Crystal record: Ni4Hg3Si3 (Pm)

Ni4Hg3Si3 was modelled from Ni4Cd3Si3 (Pm; itself made from Ni2Ga3 by substitution) by replacing Cd by Hg.

We optimised the atoms and lattice with plane-wave PBEsol in VASP, keeping the symmetry. For comparison we relaxed it with the machine-learned potential SevenNet-0.

Computing times, on virtual CPUs of a shared server
Method | k-points | One run
PBEsol (VASP) | 6×8×5 | 1.9 min on 4 CPUs
r2SCAN (VASP) | 6×8×5 | 5.6 min on 8 CPUs
SevenNet-0 | n/a | under 1 s on 1 CPU
One run is the wall time to compute the 10-atom cell from scratch, at fixed geometry with those k-points, plus any analysis of its bands, orbitals and charges, which differs between methods.

The density of states is a broadened average over interpolated bands, and can be 20% or more from the value at the Fermi level itself. The properties listed below are for a state with no moment on Ni.

The crystal is monoclinic, Pm (No. 6), with a = 5.581 Å, b = 3.882 Å, c = 6.826 Å, β = 90.7°. Its sites are Si 1a (0.992, 0, 0.006), 1a (0.689, 0, 0.665), 1b (0.998, 1/2, 0.497); Ni 1b (0.105, 1/2, 0.164), 1a (0.881, 0, 0.345), 1a (0.093, 0, 0.677), 1b (0.869, 1/2, 0.823); Hg 1b (0.619, 1/2, 0.158), 1a (0.372, 0, 0.368), 1b (0.382, 1/2, 0.797).

At 0 K, SevenNet-0 finds it unstable, with imaginary vibration in a supercell of 80 atoms (down to 31i cm⁻¹).

Property | Method and value
Formation energy (eV/atom) | PBEsol gives −0.193, SevenNet-0 gives −0.178
Volume per atom (Å³) | PBEsol gives 14.79, SevenNet-0 gives 16.00
Bulk modulus (GPa) | SevenNet-0 gives 72
Density of states at E_F (states/eV per atom) | PBEsol gives 0.29

It has no band gap in PBEsol, and the states at the Fermi level are mainly Ni d.